Relaxed structures: MoP

In MoP, one P atom in 18 was replaced by S, Cl or Se. All runs used one cell of 36 atoms, in which the atoms and the lattice relaxed.

S substituting for P in MoP (P3m1), 1 in 18, relaxed in r2SCAN (VASP):
{"group": "R3m", "cell": {"a": 9.713, "c": 19.074}, "sites": [["Mo", "9b", 0.1107, 0.5554, 0.5557], ["Mo", "9b", 0.1109, 0.5555, 0.7221], ["Mo", "9b", 0.111, 0.5555, 0.389], ["Mo", "9b", 0.111, 0.222, 0.2221], ["Mo", "9b", 0.111, 0.5555, 0.2222], ["Mo", "9b", 0.111, 0.2221, 0.3889], ["P", "3a", 0, 0, 0.1388], ["P", "3a", 0, 0, 0.3056], ["P", "3a", 0, 0, 0.4724], ["P", "3a", 0, 0, 0.6389], ["P", "3a", 0, 0, 0.8055], ["P", "18c", 0.0001, 0.3332, 0.1389], ["P", "18c", 0.0011, 0.3336, 0.3056], ["S", "3a", 0, 0, 0.9722]]}

Cl substituting for P in MoP (P3m1), 1 in 18, relaxed in r2SCAN (VASP):
{"group": "R3m", "cell": {"a": 9.718, "c": 19.126}, "sites": [["Cl", "3a", 0, 0, 0.9721], ["Mo", "9b", 0.1056, 0.5528, 0.5546], ["Mo", "9b", 0.1059, 0.5529, 0.7231], ["Mo", "9b", 0.1096, 0.5548, 0.2223], ["Mo", "9b", 0.1103, 0.5552, 0.3889], ["Mo", "9b", 0.1106, 0.2211, 0.2219], ["Mo", "9b", 0.1108, 0.2216, 0.3892], ["P", "3a", 0, 0, 0.1374], ["P", "3a", 0, 0, 0.3058], ["P", "3a", 0, 0, 0.4734], ["P", "3a", 0, 0, 0.6387], ["P", "3a", 0, 0, 0.8061], ["P", "18c", 0.0001, 0.3355, 0.9722], ["P", "18c", 0.0006, 0.3335, 0.1389]]}

Cl substituting for P in MoP (P3m1), 1 in 18, relaxed in PBEsol (GPAW):
{"group": "R3m", "cell": {"a": 9.638, "c": 19.064}, "sites": [["Cl", "3a", 0, 0, 0.9722], ["Mo", "9b", 0.1074, 0.5537, 0.555], ["Mo", "9b", 0.1076, 0.5538, 0.7227], ["Mo", "9b", 0.11, 0.555, 0.2222], ["Mo", "9b", 0.1106, 0.2211, 0.2219], ["Mo", "9b", 0.1106, 0.5553, 0.3889], ["Mo", "9b", 0.1108, 0.2216, 0.3892], ["P", "3a", 0, 0, 0.1378], ["P", "3a", 0, 0, 0.3058], ["P", "3a", 0, 0, 0.4731], ["P", "3a", 0, 0, 0.6387], ["P", "3a", 0, 0, 0.8059], ["P", "18c", 0.0004, 0.3334, 0.1389], ["P", "18c", 0.002, 0.3334, 0.3056]]}

Se substituting for P in MoP (P3m1), 1 in 18, relaxed in r2SCAN (VASP):
{"group": "R3m", "cell": {"a": 9.739, "c": 19.127}, "sites": [["Mo", "9b", 0.1048, 0.5524, 0.7232], ["Mo", "9b", 0.105, 0.5525, 0.5545], ["Mo", "9b", 0.1107, 0.5553, 0.2224], ["Mo", "9b", 0.1107, 0.5553, 0.3889], ["Mo", "9b", 0.1108, 0.2216, 0.389], ["Mo", "9b", 0.111, 0.2219, 0.2219], ["P", "3a", 0, 0, 0.1377], ["P", "3a", 0, 0, 0.3053], ["P", "3a", 0, 0, 0.4732], ["P", "3a", 0, 0, 0.6392], ["P", "3a", 0, 0, 0.8058], ["P", "18c", 0.0002, 0.3357, 0.9722], ["P", "18c", 0.0003, 0.3326, 0.4722], ["Se", "3a", 0, 0, 0.9722]]}

Se substituting for P in MoP (P3m1), 1 in 18, relaxed in PBEsol (GPAW):
{"group": "R3m", "cell": {"a": 9.661, "c": 19.076}, "sites": [["Mo", "9b", 0.105, 0.5525, 0.723], ["Mo", "9b", 0.1054, 0.5527, 0.5546], ["Mo", "9b", 0.1107, 0.2214, 0.389], ["Mo", "9b", 0.1107, 0.5554, 0.389], ["Mo", "9b", 0.1108, 0.5554, 0.2224], ["Mo", "9b", 0.1109, 0.2218, 0.2219], ["P", "3a", 0, 0, 0.1377], ["P", "3a", 0, 0, 0.3052], ["P", "3a", 0, 0, 0.4731], ["P", "3a", 0, 0, 0.6393], ["P", "3a", 0, 0, 0.8059], ["P", "18c", 0.0001, 0.3356, 0.9722], ["P", "18c", 0.0004, 0.3326, 0.4722], ["Se", "3a", 0, 0, 0.9722]]}
